Triclinic PdFe3F8 from first principles

The starting structure is that of PdF2 (R-3), with the Pd on one of its sites replaced by Fe.

Method
VASP relaxed the atoms and the lattice in PBE+U, with PBE PAW potentials (F, Fe_pv, Pd), a 520 eV cutoff, Gaussian smearing of 0.05 eV, U = 5.3 eV on Fe d and 4×4×2 k-points along the computed cell's own vectors. r2SCAN was run once at that geometry, with no U, from the same starting spins. The spins are collinear and spin–orbit coupling is left out, so no moment has an orbital part. An atom's moment is the part within a sphere round it, so the atoms' moments needn't add up to the cell's. In a test, such moments on V to Ni lay typically 0.2 to 0.4 μB from measured ordered moments. In a test, a search of spin orders like the one below ended with antiparallel spins for three in four known antiferromagnets, and with parallel ones for seven in eight ferromagnets.

Computing times, on virtual CPUs of a shared server
Method | k-points | Work | Runs | Total CPU time
PBE+U (VASP) | 4×4×2 | 1 cell of 24 atoms, relaxed | 8 | 59 h
r2SCAN (VASP) | 4×4×2 | 1 cell of 24 atoms, fixed geometry | 1 | 15 h
A total includes any relaxation, mostly from another method's geometry, and further runs for band edges, spin states, other properties or references, whose cells and meshes can differ.

The relaxed crystal lies within 0.1 Å of the higher symmetry R-3. In a test of crystals so near a higher symmetry, about one in twenty had stopped over 1 meV per atom short of its minimum. The PBE+U formation energy is against the pure elements, each relaxed by the same method but with no U on Fe. It includes the fitted corrections of Wang et al. (2021) that the Materials Project uses: −0.462 eV for each F and −2.256 eV for each Fe. In a test on known compounds, such values lay typically 0.05 eV per atom from measured enthalpies, and over 0.18 in one case of ten. It doesn't show whether the crystal is stable against other compounds.

Structure
The crystal is triclinic (P1). Its 24-atom cell in fractional coordinates:
a, b, c = 5.258, 5.249, 10.505 Å; α, β, γ = 90.01°, 90°, 90.11°
F 0.6627 0.6617 0.3325
F 0.3563 0.1578 0.4162
F 0.8331 0.3565 0.0785
F 0.1579 0.8323 0.1773
F 0.8432 0.1679 0.3219
F 0.1674 0.6452 0.4201
F 0.6435 0.8429 0.0851
F 0.3384 0.3375 0.1682
F 0.6627 0.6617 0.8325
F 0.3563 0.1578 0.9162
F 0.8331 0.3565 0.5785
F 0.1579 0.8323 0.6773
F 0.8432 0.1679 0.8219
F 0.1674 0.6452 0.9201
F 0.6435 0.8429 0.5851
F 0.3384 0.3375 0.6682
Fe 0 0.4991 0.2493
Fe 0.4995 0.999 0.2509
Fe 0.4993 0.5008 0.0003
Fe 0 0.4991 0.7493
Fe 0.4995 0.999 0.7509
Fe 0.4993 0.5008 0.5003
Pd 0.9987 0.9994 0.9998
Pd 0.9987 0.9994 0.4998

Spin moments in μB, in the same order of atoms:
PBE+U: −0.02 −0.10 0.10 0.07 −0.07 −0.07 0.07 0.02 0.02 0.10 −0.10 −0.07 0.07 0.07 −0.07 −0.02 3.79 −3.79 3.82 −3.79 3.79 −3.82 1.46 −1.46
r2SCAN: −0.03 −0.12 0.12 0.06 −0.04 −0.05 0.04 0.03 0.03 0.12 −0.12 −0.06 0.04 0.05 −0.04 −0.03 3.77 −3.77 3.80 −3.77 3.77 −3.80 1.38 −1.38

Results
Property | Method and value
Net spin moment of the 24-atom cell | PBE+U gives 0.00 μB, r2SCAN gives 0.00 μB
Formation energy | PBE+U gives −2.262 eV/atom
Volume | PBE+U gives 12.08 Å³ per atom

In PBE+U the state given has antiparallel spins that cancel, and a gap at the computed k-points. Its spins started with sizes of 5 μB on Fe. The cell was doubled to hold this order. The crystal was first relaxed from a start with parallel spins, and two other patterns of signs were then tried at that geometry. The lower lay 13 meV per atom of Fe below the first state, so it was relaxed in its turn and is the one given. The first had parallel spins, with a net moment of 28.00 μB for this cell. An order that wasn't tried may lie lower. The relaxation kept the symmetry of the atoms and their starting spins. Any distortions of under 0.02 Å were then averaged out. The crystal started in the space group R-3 and ended in P1. That change may belong to this one state at 0 K, and need not be seen in a sample.